Relaxed structures: W2SSe3

Sheets with different numbers of (001) layers were taken from layered W2SSe3, stacked as in the bulk. Indices refer to the conventional cell of the ordered crystal (P2/m). On the hexagonal axes of the simpler crystal in which S and Se aren't told apart, (001) is of the type {0001}. Each sheet stands free in vacuum, and its atoms and in-plane lattice relaxed.

W2SSe3 (P2/m), relaxed in PBE+D3(BJ) (VASP):
{"group": "P2/m", "cell": {"a": 5.621, "b": 3.249, "c": 12.658, "beta": 90.51}, "sites": [["S", "2n", 0.1741, 0.5, 0.375], ["Se", "2m", 0.3248, 0, 0.6114], ["Se", "2m", 0.3314, 0, 0.8791], ["Se", "2n", 0.17, 0.5, 0.1184], ["W", "2m", 0.3357, 0, 0.2544], ["W", "2n", 0.1585, 0.5, 0.7458]]}

A sheet of W2SSe3 (P2/m), 1 layer, relaxed in PBE+D3(BJ) (VASP):
6
Lattice="3.2541 0 0 0 5.6314 0 0 0 16.4195" pbc="T T F"
Se 1.627 0.942 6.498
Se 0 3.754 6.532
W 0 1.861 8.218
W 1.627 4.711 8.221
S 1.627 0.942 9.747
Se 0 3.753 9.922

A sheet of W2SSe3 (P2/m), 2 layers, relaxed in PBE+D3(BJ) (VASP):
12
Lattice="3.2516 0 0 0 5.6263 0 0 0 22.66" pbc="T T F"
Se 1.626 0.946 6.49
Se 0 3.752 6.522
W 0 1.863 8.211
W 1.626 4.709 8.21
S 1.626 0.941 9.739
Se 0 3.757 9.911
Se 0 1.752 12.749
S 1.626 4.569 12.921
W 1.626 0.8 14.45
W 0 3.646 14.449
Se 0 1.757 16.138
Se 1.626 4.564 16.17
